Computed properties of Ca2Mg2Cu (R-3m)

The starting structure is a calculated one from the Alexandria database (agm003193868).

The geometry is from r2SCAN (our DFT code, 500 eV cutoff) under symmetry constraints. Single-point runs followed with the hybrid HISS (our DFT code). Values from PBEsol (our DFT code) and the machine-learned potential SevenNet-0 follow a separate relaxation.

Computing times, on virtual CPUs of a shared AMD EPYC server
Method | k-points | One run
r2SCAN (our DFT code) | 8×8×8 | 43 s on 1 CPU
r2SCAN (VASP) | 8×8×8 | not given
PBEsol (our DFT code) | 8×8×8 | 30 s on 1 CPU
r2SCAN-L (VASP) | 8×8×8 | not given
r2SCAN (our DFT code, second run) | 8×8×8 | 31 s on 1 CPU
HSE06 (our DFT code) | 8×8×8 | 32 s on 8 CPUs
HISS (our DFT code) | 8×8×8 | 35 s on 8 CPUs
SevenNet-0 | n/a | under 1 s on 1 CPU
One run is the wall time to compute the 5-atom cell from scratch, at fixed geometry with those k-points, plus any analysis of its bands, orbitals and charges, which differs between methods.

HISS tends to make a metal's bands too wide and its moments too large, so a GGA is often nearer to measurement. HISS is a doubly range-separated hybrid on PBE, with exact exchange only at middle range. The density of states is a broadened average over interpolated bands, and can be 20% or more from the value at the Fermi level itself.

Property | r2SCAN | PBEsol | SevenNet-0 | HISS
Formation energy (eV/atom) | −0.041 | −0.039 | −0.084 | n/a
Volume per atom (Å³) | 25.79 | 25.08 | 25.75 | n/a
Bulk modulus (GPa) | n/a | 33 | 33 | n/a
Density of states at E_F (states/eV per atom) | 0.48 | 0.57 | n/a | 0.38
Shear modulus (GPa) | n/a | 19 | 13 | n/a
Debye temperature from elasticity (K) | n/a | 305 | 255 | n/a
Highest phonon at Γ (cm⁻¹) | n/a | 241 | 221 | n/a

It has no band gap in r2SCAN. It has none in HSE06 or HISS either.

At 0 K, PBEsol finds no imaginary vibration at the zone centre.

{"space_group": "R-3m (No. 166, hexagonal axes)", "abc_angstrom": [5.262, 5.262, 16.131], "angles": [90, 90, 120], "sites": [["Mg", "6c", 0, 0, 0.163], ["Ca", "6c", 0, 0, 0.3867], ["Cu", "3a", 0, 0, 0]]}